Relaxed structures: HfTa2Nb2

The outermost plane of Ta on both faces of a (0001) film of HfTa2Nb2 was replaced by Ti, V or Mo. The film has 10 atoms in its cell. They relaxed, at the in-plane lattice that an earlier step gave it.

A (0001) film of HfTa2Nb2, about 10 Å thick (on the ordered crystal's own axes), relaxed in PBEsol:
10
Lattice="4.6997 0 0 -2.3499 4.0701 0 0 0 21.4359" pbc="T T F"
Ta 0 0 6.796
Nb 2.35 1.357 7.394
Hf 0 2.713 8.259
Nb 0 0 9.399
Ta 2.35 1.357 10.255
Ta 0 2.713 11.181
Nb 0 0 12.037
Hf 2.35 1.357 13.177
Nb 0 2.713 14.042
Ta 0 0 14.64

A (0001) film of HfTa2Nb2, about 10 Å thick (on the ordered crystal's own axes), relaxed in r2SCAN:
10
Lattice="4.6997 0 0 -2.3499 4.0701 0 0 0 21.4359" pbc="T T F"
Ta 0 0 6.739
Nb 2.35 1.357 7.29
Hf 0 2.713 8.208
Nb 0 0 9.394
Ta 2.35 1.357 10.246
Ta 0 2.713 11.19
Nb 0 0 12.042
Hf 2.35 1.357 13.228
Nb 0 2.713 14.146
Ta 0 0 14.697

A (0001) film of HfTa2Nb2, about 10 Å thick (on the ordered crystal's own axes), with Ti for the outermost Ta, spin-polarized, relaxed in PBEsol:
10
Lattice="4.6997 0 0 -2.3499 4.0701 0 0 0 20.8454" pbc="T T F"
Ti 0 0 6.441
Nb 2.35 1.357 7.313
Hf 0 2.713 8.015
Nb 0 0 9.046
Ta 2.35 1.357 9.933
Ta 0 2.713 10.912
Nb 0 0 11.799
Hf 2.35 1.357 12.831
Nb 0 2.713 13.533
Ti 0 0 14.404

A (0001) film of HfTa2Nb2, about 10 Å thick (on the ordered crystal's own axes), with Ti for the outermost Ta, spin-polarized, relaxed in r2SCAN (doubtful):
10
Lattice="4.6997 0 0 -2.3499 4.0701 0 0 0 20.8454" pbc="T T F"
Ti 0 0 6.311
Nb 2.35 1.357 7.173
Hf 0 2.713 7.956
Nb 0 0 9.002
Ta 2.35 1.357 9.933
Ta 0 2.713 10.913
Nb 0 0 11.844
Hf 2.35 1.357 12.889
Nb 0 2.713 13.673
Ti 0 0 14.534

A (0001) film of HfTa2Nb2, about 10 Å thick (on the ordered crystal's own axes), with V for the outermost Ta, spin-polarized, relaxed in PBEsol:
10
Lattice="4.6997 0 0 -2.3499 4.0701 0 0 0 20.8454" pbc="T T F"
V 0 0 6.645
Nb 2.35 1.357 7.216
Hf 0 2.713 8.028
Nb 0 0 9.085
Ta 2.35 1.357 9.942
Ta 0 2.713 10.903
Nb 0 0 11.761
Hf 2.35 1.357 12.818
Nb 0 2.713 13.629
V 0 0 14.2

A (0001) film of HfTa2Nb2, about 10 Å thick (on the ordered crystal's own axes), with V for the outermost Ta, spin-polarized, relaxed in r2SCAN:
10
Lattice="4.6997 0 0 -2.3499 4.0701 0 0 0 20.8454" pbc="T T F"
V 0 0 6.474
Nb 2.35 1.357 7.16
Hf 0 2.713 8.007
Nb 0 0 9.062
Ta 2.35 1.357 9.903
Ta 0 2.713 10.943
Nb 0 0 11.783
Hf 2.35 1.357 12.838
Nb 0 2.713 13.685
V 0 0 14.372

A (0001) film of HfTa2Nb2, about 10 Å thick (on the ordered crystal's own axes), with Mo for the outermost Ta, relaxed in PBEsol:
10
Lattice="4.6997 0 0 -2.3499 4.0701 0 0 0 20.8454" pbc="T T F"
Mo 0 0 6.62
Nb 2.35 1.357 7.189
Hf 0 2.713 7.974
Nb 0 0 9.065
Ta 2.35 1.357 9.963
Ta 0 2.713 10.883
Nb 0 0 11.78
Hf 2.35 1.357 12.872
Nb 0 2.713 13.656
Mo 0 0 14.225

A (0001) film of HfTa2Nb2, about 10 Å thick (on the ordered crystal's own axes), with Mo for the outermost Ta, relaxed in r2SCAN:
10
Lattice="4.6997 0 0 -2.3499 4.0701 0 0 0 20.8454" pbc="T T F"
Mo 0 0 6.563
Nb 2.35 1.357 7.129
Hf 0 2.713 7.942
Nb 0 0 9.039
Ta 2.35 1.357 9.945
Ta 0 2.713 10.9
Nb 0 0 11.806
Hf 2.35 1.357 12.904
Nb 0 2.713 13.717
Mo 0 0 14.283
